Relaxed structures: Ti3Pd4Al

One point defect at a time was put into Ti3Pd4Al: Al vacancy; Ti-on-Al antisite; Ti vacancy (site 3 of 3). The perfect cell has 32 atoms. Its lattice was held, and the atoms relaxed.

Ti3Pd4Al (Pmma), spin-polarized, relaxed in r2SCAN:
{"group": "Pmma", "cell": {"a": 9.103, "b": 5.703, "c": 4.706}, "sites": [["Al", "2b", 0, 0.5, 0], ["Pd", "4h", 0, 0.2519, 0.5], ["Pd", "4k", 0.25, 0.2523, 0.8871], ["Ti", "2a", 0, 0, 0], ["Ti", "2e", 0.25, 0, 0.3991], ["Ti", "2f", 0.25, 0.5, 0.3976]]}

Ti3Pd4Al (Pmma), spin-polarized, relaxed in PBEsol:
{"group": "Pmma", "cell": {"a": 9.05, "b": 5.599, "c": 4.704}, "sites": [["Al", "2b", 0, 0.5, 0], ["Pd", "4h", 0, 0.2509, 0.5], ["Pd", "4k", 0.25, 0.2509, 0.8858], ["Ti", "2a", 0, 0, 0], ["Ti", "2e", 0.25, 0, 0.3981], ["Ti", "2f", 0.25, 0.5, 0.3961]]}

A neutral Al vacancy in Ti3Pd4Al (Pmma), 32-atom cell, spin-polarized, relaxed in r2SCAN:
{"group": "C2/m", "cell": {"a": 9.411, "b": 11.406, "c": 9.103, "beta": 90.0}, "sites": [["Al", "2a", 0, 0, 0], ["Al", "2b", 0, 0.5, 0], ["Al", "2d", 0, 0.5, 0.5], ["Pd", "8j", 0.0521, 0.376, 0.2546], ["Pd", "8j", 0.0616, 0.124, 0.2425], ["Pd", "8j", 0.2337, 0.3744, 0.5091], ["Pd", "8j", 0.2446, 0.3767, 0.0058], ["Ti", "4g", 0, 0.2492, 0], ["Ti", "4h", 0, 0.2279, 0.5], ["Ti", "4i", 0.1856, 0, 0.7309], ["Ti", "4i", 0.1982, 0.5, 0.7549], ["Ti", "8j", 0.1995, 0.2437, 0.7491]]}

A neutral Al vacancy in Ti3Pd4Al (Pmma), 32-atom cell, spin-polarized, relaxed in PBEsol:
{"group": "C2/m", "cell": {"a": 9.408, "b": 11.198, "c": 9.05, "beta": 90.0}, "sites": [["Al", "2a", 0, 0, 0], ["Al", "2b", 0, 0.5, 0], ["Al", "2d", 0, 0.5, 0.5], ["Pd", "8j", 0.0515, 0.3748, 0.2548], ["Pd", "8j", 0.0627, 0.1243, 0.2445], ["Pd", "8j", 0.2337, 0.3737, 0.5094], ["Pd", "8j", 0.2433, 0.376, 0.0039], ["Ti", "4g", 0, 0.2487, 0], ["Ti", "4h", 0, 0.2238, 0.5], ["Ti", "4i", 0.1871, 0, 0.7339], ["Ti", "4i", 0.198, 0.5, 0.7543], ["Ti", "8j", 0.1994, 0.2396, 0.7489]]}

A neutral Ti-on-Al antisite in Ti3Pd4Al (Pmma), 32-atom cell, spin-polarized, relaxed in r2SCAN:
{"group": "C2/m", "cell": {"a": 9.411, "b": 11.406, "c": 9.103, "beta": 90.0}, "sites": [["Al", "2a", 0, 0, 0], ["Al", "2b", 0, 0.5, 0], ["Al", "2d", 0, 0.5, 0.5], ["Pd", "8j", 0.055, 0.3766, 0.2511], ["Pd", "8j", 0.0636, 0.1247, 0.2429], ["Pd", "8j", 0.2418, 0.376, 0.5058], ["Pd", "8j", 0.2474, 0.3756, 0.0021], ["Ti", "2c", 0, 0, 0.5], ["Ti", "4g", 0, 0.2503, 0], ["Ti", "4h", 0, 0.2428, 0.5], ["Ti", "4i", 0.1935, 0, 0.7427], ["Ti", "4i", 0.1971, 0.5, 0.753], ["Ti", "8j", 0.1968, 0.2449, 0.748]]}

A neutral Ti-on-Al antisite in Ti3Pd4Al (Pmma), 32-atom cell, spin-polarized, relaxed in PBEsol:
{"group": "C2/m", "cell": {"a": 9.408, "b": 11.198, "c": 9.05, "beta": 90.0}, "sites": [["Al", "2a", 0, 0, 0], ["Al", "2b", 0, 0.5, 0], ["Al", "2d", 0, 0.5, 0.5], ["Pd", "8j", 0.053, 0.3755, 0.2514], ["Pd", "8j", 0.0625, 0.1247, 0.2437], ["Pd", "8j", 0.2417, 0.3757, 0.5061], ["Pd", "8j", 0.2459, 0.375, 0.9997], ["Ti", "2c", 0, 0, 0.5], ["Ti", "4g", 0, 0.2496, 0], ["Ti", "4h", 0, 0.2386, 0.5], ["Ti", "4i", 0.1955, 0, 0.7462], ["Ti", "4i", 0.1973, 0.5, 0.7526], ["Ti", "8j", 0.1987, 0.2406, 0.7477]]}

A neutral Ti vacancy (site 3 of 3) in Ti3Pd4Al (Pmma), 32-atom cell, spin-polarized, relaxed in r2SCAN:
{"group": "Amm2", "cell": {"a": 9.103, "b": 11.406, "c": 9.411}, "sites": [["Al", "4c", 0.2472, 0, 0.2508], ["Al", "4c", 0.2601, 0, 0.7542], ["Pd", "4d", 0, 0.1234, 0.7999], ["Pd", "4d", 0, 0.1242, 0.309], ["Pd", "4e", 0.5, 0.121, 0.1929], ["Pd", "4e", 0.5, 0.1258, 0.6941], ["Pd", "8f", 0.2495, 0.1241, 0.5031], ["Pd", "8f", 0.2534, 0.1229, 0.9968], ["Ti", "2a", 0, 0, 0.0502], ["Ti", "2a", 0, 0, 0.5501], ["Ti", "2b", 0.5, 0, 0.4467], ["Ti", "4d", 0, 0.2433, 0.0471], ["Ti", "4e", 0.5, 0.2475, 0.9554], ["Ti", "8f", 0.2515, 0.2481, 0.2497]]}

A neutral Ti vacancy (site 3 of 3) in Ti3Pd4Al (Pmma), 32-atom cell, spin-polarized, relaxed in PBEsol:
{"group": "Amm2", "cell": {"a": 9.05, "b": 11.198, "c": 9.408}, "sites": [["Al", "4c", 0.2464, 0, 0.2507], ["Al", "4c", 0.2598, 0, 0.7546], ["Pd", "4d", 0, 0.1243, 0.7986], ["Pd", "4d", 0, 0.1253, 0.31], ["Pd", "4e", 0.5, 0.1218, 0.194], ["Pd", "4e", 0.5, 0.1262, 0.6925], ["Pd", "8f", 0.2495, 0.1247, 0.5037], ["Pd", "8f", 0.2547, 0.1232, 0.9964], ["Ti", "2a", 0, 0, 0.0506], ["Ti", "2a", 0, 0, 0.5503], ["Ti", "2b", 0.5, 0, 0.4451], ["Ti", "4d", 0, 0.2385, 0.0469], ["Ti", "4e", 0.5, 0.2468, 0.9547], ["Ti", "8f", 0.252, 0.248, 0.2503]]}
